Crystal record: Nb3Zn2 (I4/mmm)

Nb3Zn2 was derived from Nb3Au2 (I4/mmm) by replacing Au by Zn.

Method
Structure relaxed by r2SCAN in our DFT code. Also run on that structure: the hybrid HSE06 (our DFT code). Relaxed separately: PBEsol (our DFT code) and the machine-learned potential PET-MAD-S 1.6.

Computing times, on virtual CPUs of a shared AMD EPYC server
Method | k-points | One run
r2SCAN (our DFT code) | 12×12×12 | 56 s on 1 CPU
r2SCAN (VASP) | 12×12×12 | not given
PBEsol (our DFT code) | 12×12×12 | 36 s on 1 CPU
r2SCAN+SOC (our DFT code) | 12×12×12 | 1.8 min on 2 CPUs
HSE06 (our DFT code) | 10×10×10 | 50 s on 8 CPUs
PET-MAD-S 1.6 | n/a | under 1 s on 1 CPU
One run is the wall time to compute the 5-atom cell from scratch, at fixed geometry with those k-points, plus any analysis of its bands, orbitals and charges, which differs between methods.

HSE06 tends to make a metal's bands too wide and its moments too large, so a GGA is often nearer to measurement. The density of states is a broadened average over interpolated bands, and can be 20% or more from the value at the Fermi level itself.

Properties
Property | Method and value
Formation energy (eV/atom) | r2SCAN gives 0.047, PBEsol gives 0.054, PET-MAD-S 1.6 gives 0.004
Volume per atom (Å³) | r2SCAN gives 16.76, PBEsol gives 16.34, PET-MAD-S 1.6 gives 16.82
Bulk modulus (GPa) | PBEsol gives 140, PET-MAD-S 1.6 gives 122
Density of states at E_F (states/eV per atom) | r2SCAN gives 0.76, HSE06 gives 0.60, PBEsol gives 0.82
Shear modulus (GPa) | PBEsol gives 19, PET-MAD-S 1.6 gives 29
Highest phonon at Γ (cm⁻¹) | PBEsol gives 237, PET-MAD-S 1.6 gives 215

It has no band gap in r2SCAN, and the states at the Fermi level are mainly Nb d. It has none in HSE06 either.

Stability
At 0 K, PBEsol finds no imaginary vibration at the zone centre. In r2SCAN it is unstable against its elements.

Structure
The crystal is tetragonal (I4/mmm). Its primitive cell in extended XYZ format, in Å:
5
Lattice="0 -3.3509 0 -3.3509 0 0 1.6754 -1.6754 -7.4616" pbc="T T T"
Nb 0 0 0
Nb -1.675 -1.675 -1.459
Nb 0 -3.351 -6.002
Zn -1.675 -1.675 -4.412
Zn 0 -3.351 -3.049